Relaxed structures: LaNbO4

A uniaxial stress strained LaNbO4 along [001]. Positive strain is tensile. The atoms and the rest of the lattice relaxed, so that the only stress is the imposed one.

LaNbO4 (C2/c), relaxed in WC (SIESTA):
{"group": "C2/c", "cell": {"a": 7.245, "b": 11.432, "c": 5.158, "beta": 129.91}, "sites": [["La", "4e", 0, 0.131, 0.75], ["Nb", "4e", 0, 0.4015, 0.25], ["O", "8f", 0.1487, 0.2949, 0.1615], ["O", "8f", 0.2336, 0.4694, 0.6969]]}

LaNbO4 (C2/c), -1.6% uniaxial strain along [001], relaxed in r2SCAN (our DFT code):
{"group": "C2/c", "cell": {"a": 7.318, "b": 11.572, "c": 5.154, "beta": 130.27}, "sites": [["La", "4e", 0, 0.1301, 0.75], ["Nb", "4e", 0, 0.3975, 0.25], ["O", "8f", 0.1485, 0.2962, 0.1593], ["O", "8f", 0.2355, 0.4672, 0.6866]]}

LaNbO4 (C2/c), -1.6% uniaxial strain along [001], relaxed in PBEsol (our DFT code):
{"group": "C2/c", "cell": {"a": 7.198, "b": 11.463, "c": 5.073, "beta": 129.32}, "sites": [["La", "4e", 0, 0.1315, 0.75], ["Nb", "4e", 0, 0.4016, 0.25], ["O", "8f", 0.1486, 0.2961, 0.1592], ["O", "8f", 0.2332, 0.4685, 0.6964]]}

LaNbO4 (C2/c), -1.6% uniaxial strain along [001], relaxed in WC (SIESTA):
{"group": "C2/c", "cell": {"a": 7.202, "b": 11.476, "c": 5.076, "beta": 129.06}, "sites": [["La", "4e", 0, 0.1318, 0.75], ["Nb", "4e", 0, 0.4029, 0.25], ["O", "8f", 0.1484, 0.2954, 0.1601], ["O", "8f", 0.2321, 0.4693, 0.6997]]}

LaNbO4 (C2/c), -0.8% uniaxial strain along [001], relaxed in r2SCAN (our DFT code):
{"group": "C2/c", "cell": {"a": 7.353, "b": 11.562, "c": 5.196, "beta": 130.83}, "sites": [["La", "4e", 0, 0.1295, 0.75], ["Nb", "4e", 0, 0.3957, 0.25], ["O", "8f", 0.1489, 0.2957, 0.1598], ["O", "8f", 0.2369, 0.467, 0.6835]]}

LaNbO4 (C2/c), -0.8% uniaxial strain along [001], relaxed in PBEsol (our DFT code):
{"group": "C2/c", "cell": {"a": 7.22, "b": 11.441, "c": 5.115, "beta": 129.76}, "sites": [["La", "4e", 0, 0.131, 0.75], ["Nb", "4e", 0, 0.4007, 0.25], ["O", "8f", 0.1487, 0.2958, 0.1599], ["O", "8f", 0.2341, 0.4685, 0.6947]]}

LaNbO4 (C2/c), -0.8% uniaxial strain along [001], relaxed in WC (SIESTA):
{"group": "C2/c", "cell": {"a": 7.223, "b": 11.455, "c": 5.117, "beta": 129.5}, "sites": [["La", "4e", 0, 0.1314, 0.75], ["Nb", "4e", 0, 0.4022, 0.25], ["O", "8f", 0.1485, 0.2952, 0.1608], ["O", "8f", 0.2328, 0.4694, 0.6983]]}

LaNbO4 (C2/c), +0.8% uniaxial strain along [001], relaxed in r2SCAN (our DFT code):
{"group": "C2/c", "cell": {"a": 7.451, "b": 11.572, "c": 5.281, "beta": 132.24}, "sites": [["La", "4e", 0, 0.128, 0.75], ["Nb", "4e", 0, 0.39, 0.25], ["O", "8f", 0.1507, 0.294, 0.1606], ["O", "8f", 0.2403, 0.4658, 0.6742]]}

LaNbO4 (C2/c), +0.8% uniaxial strain along [001], relaxed in PBEsol (our DFT code):
{"group": "C2/c", "cell": {"a": 7.276, "b": 11.405, "c": 5.197, "beta": 130.71}, "sites": [["La", "4e", 0, 0.13, 0.75], ["Nb", "4e", 0, 0.3984, 0.25], ["O", "8f", 0.1493, 0.2951, 0.1613], ["O", "8f", 0.2362, 0.4684, 0.6904]]}

LaNbO4 (C2/c), +0.8% uniaxial strain along [001], relaxed in WC (SIESTA):
{"group": "C2/c", "cell": {"a": 7.271, "b": 11.411, "c": 5.199, "beta": 130.38}, "sites": [["La", "4e", 0, 0.1305, 0.75], ["Nb", "4e", 0, 0.4004, 0.25], ["O", "8f", 0.149, 0.2946, 0.1623], ["O", "8f", 0.2345, 0.4693, 0.695]]}

LaNbO4 (C2/c), +1.6% uniaxial strain along [001], relaxed in r2SCAN (our DFT code):
{"group": "C2/c", "cell": {"a": 7.52, "b": 11.596, "c": 5.325, "beta": 133.18}, "sites": [["La", "4e", 0, 0.127, 0.75], ["Nb", "4e", 0, 0.3851, 0.25], ["O", "8f", 0.153, 0.2924, 0.1615], ["O", "8f", 0.2421, 0.4643, 0.6667]]}

LaNbO4 (C2/c), +1.6% uniaxial strain along [001], relaxed in PBEsol (our DFT code):
{"group": "C2/c", "cell": {"a": 7.313, "b": 11.396, "c": 5.238, "beta": 131.28}, "sites": [["La", "4e", 0, 0.1294, 0.75], ["Nb", "4e", 0, 0.3966, 0.25], ["O", "8f", 0.1499, 0.2946, 0.1621], ["O", "8f", 0.2376, 0.4681, 0.6873]]}

LaNbO4 (C2/c), +1.6% uniaxial strain along [001], relaxed in WC (SIESTA):
{"group": "C2/c", "cell": {"a": 7.299, "b": 11.396, "c": 5.24, "beta": 130.85}, "sites": [["La", "4e", 0, 0.13, 0.75], ["Nb", "4e", 0, 0.3992, 0.25], ["O", "8f", 0.1495, 0.2942, 0.1631], ["O", "8f", 0.2356, 0.4693, 0.6927]]}

LaNbO4 (C2/c), +1.6% uniaxial strain along [001], other dimensions held, relaxed in r2SCAN (our DFT code):
{"group": "C2/c", "cell": {"a": 7.448, "b": 11.564, "c": 5.322, "beta": 131.92}, "sites": [["La", "4e", 0, 0.1279, 0.75], ["Nb", "4e", 0, 0.3907, 0.25], ["O", "8f", 0.1497, 0.2942, 0.1596], ["O", "8f", 0.24, 0.4654, 0.6722]]}

LaNbO4 (C2/c), +1.6% uniaxial strain along [001], other dimensions held, relaxed in PBEsol (our DFT code):
{"group": "C2/c", "cell": {"a": 7.295, "b": 11.422, "c": 5.238, "beta": 130.67}, "sites": [["La", "4e", 0, 0.1296, 0.75], ["Nb", "4e", 0, 0.3981, 0.25], ["O", "8f", 0.1486, 0.2953, 0.1604], ["O", "8f", 0.2366, 0.4678, 0.6874]]}

LaNbO4 (C2/c), +1.6% uniaxial strain along [001], other dimensions held, relaxed in WC (SIESTA):
{"group": "C2/c", "cell": {"a": 7.294, "b": 11.431, "c": 5.241, "beta": 130.38}, "sites": [["La", "4e", 0, 0.1303, 0.75], ["Nb", "4e", 0, 0.4003, 0.25], ["O", "8f", 0.1483, 0.295, 0.1614], ["O", "8f", 0.2349, 0.4689, 0.6925]]}
